Computed properties of CoNi4Cu3 (P3m1)

The starting structure is that of Ni (P6_3/mmc), with 1/8 of the Ni replaced by Co and 3/8 of the Ni replaced by Cu in one ordered arrangement.

Our DFT code relaxed the cell in PBEsol, with our DFT code's soft PAW datasets, plane waves to 420 eV, Gaussian smearing of 0.1 eV. That geometry also served for TASK (VASP). A copy was also relaxed with the machine-learned potential MACE-MPA-0 and r2SCAN (our DFT code).

Computing times, on virtual CPUs of a shared AMD EPYC server
Method | k-points | One run
PBEsol (our DFT code) | 16×16×2 | 2 min on 1 CPU
TASK (VASP) | 16×16×2 | not given
r2SCAN (our DFT code) | 16×16×2 | 60 s on 2 CPUs
HSE06 (our DFT code) | 15×15×2 | 2.1 min on 16 CPUs
MACE-MPA-0 | n/a | under 1 s on 1 CPU
One run is the wall time to compute the 8-atom cell from scratch, at fixed geometry with those k-points, plus any analysis of its bands, orbitals and charges, which differs between methods.

TASK is a meta-GGA for band gaps, whose exchange depends strongly on the kinetic energy density, with LDA correlation. The density of states is a broadened average over interpolated bands, and can be 20% or more from the value at the Fermi level itself. The spins were started parallel, and another order may lie lower. The k-mesh alone can make changes of about 3% in the density of states, so its trend here is hardly resolved.

The crystal is trigonal, P3m1 (No. 156), with a = 2.465 Å, c = 16.310 Å. Its sites are Co 1b (1/3, 2/3, 0.5665); Ni 1b (1/3, 2/3, 0.0617), 1c (2/3, 1/3, 0.1839), 1c (2/3, 1/3, 0.6863), 1c (2/3, 1/3, 0.9395); Cu 1b (1/3, 2/3, 0.3101), 1c (2/3, 1/3, 0.4387), 1b (1/3, 2/3, 0.8133).

Formation energy (eV/atom): PBEsol gives 0.044, MACE-MPA-0 gives 0.040, r2SCAN gives 0.049
Bulk modulus (GPa): MACE-MPA-0 gives 167, r2SCAN gives 189
Density of states within 0.4 eV of E_F (states/eV per atom): PBEsol gives 1.12, TASK gives 0.93, r2SCAN gives 0.88
Shear modulus (GPa): MACE-MPA-0 gives 68, r2SCAN gives 73

The hybrid HSE06 in our DFT code disagrees on the density of states within 0.4 eV of E_F, giving 0.29 states/eV per atom. Local-orbital LDA in the program CP2K has no result, as it failed a test of convergence.

At 0 K, r2SCAN finds no imaginary vibration at the zone centre. In PBEsol it is unstable against its elements.